Relaxed structures: Sc2Si2O7

One point defect at a time was put into Sc2Si2O7: O vacancy (site 3 of 3); Si vacancy. The perfect cell has 33 atoms. Its lattice was held, and the atoms relaxed.

A neutral O vacancy (site 3 of 3) in Sc2Si2O7 (C2/m), 33-atom cell, relaxed in PBEsol (Quantum ESPRESSO):
32
Lattice="-5.4533 0 -4.5824 -4.2694 4.2444 4.584 4.2694 4.2444 -4.584" pbc="T T T"
Si -0.124 4.244 -7.294
O -1.695 4.244 -6.913
Si -3.251 4.244 -6.456
O 0.637 4.244 -5.848
O -3.508 2.898 -5.552
O -3.508 5.591 -5.552
Sc -2.206 1.649 -4.579
Sc -2.206 6.84 -4.579
O -4.081 1.346 -3.592
O -0.901 2.9 -3.603
O -0.901 5.589 -3.603
O -4.081 7.142 -3.592
O -5.055 4.244 -3.302
O 1.405 4.244 -3.303
Si -1.162 4.244 -2.699
O -2.717 4.244 -2.243
Si -4.289 4.244 -1.857
O -0.364 4.244 -1.264
O -6.904 4.244 -1.229
O -1.323 1.337 -0.988
O -1.323 7.152 -0.988
O -4.57 2.904 -0.946
O -4.57 5.585 -0.946
Sc -3.206 1.621 -0.004
Sc -0.011 2.608 -0.004
Sc -0.011 5.881 -0.004
Sc -3.206 6.867 -0.004
O -1.905 2.895 0.998
O -1.905 5.594 0.998
Si -2.223 4.244 1.891
O -3.809 4.244 2.212
Si -5.442 4.244 2.543
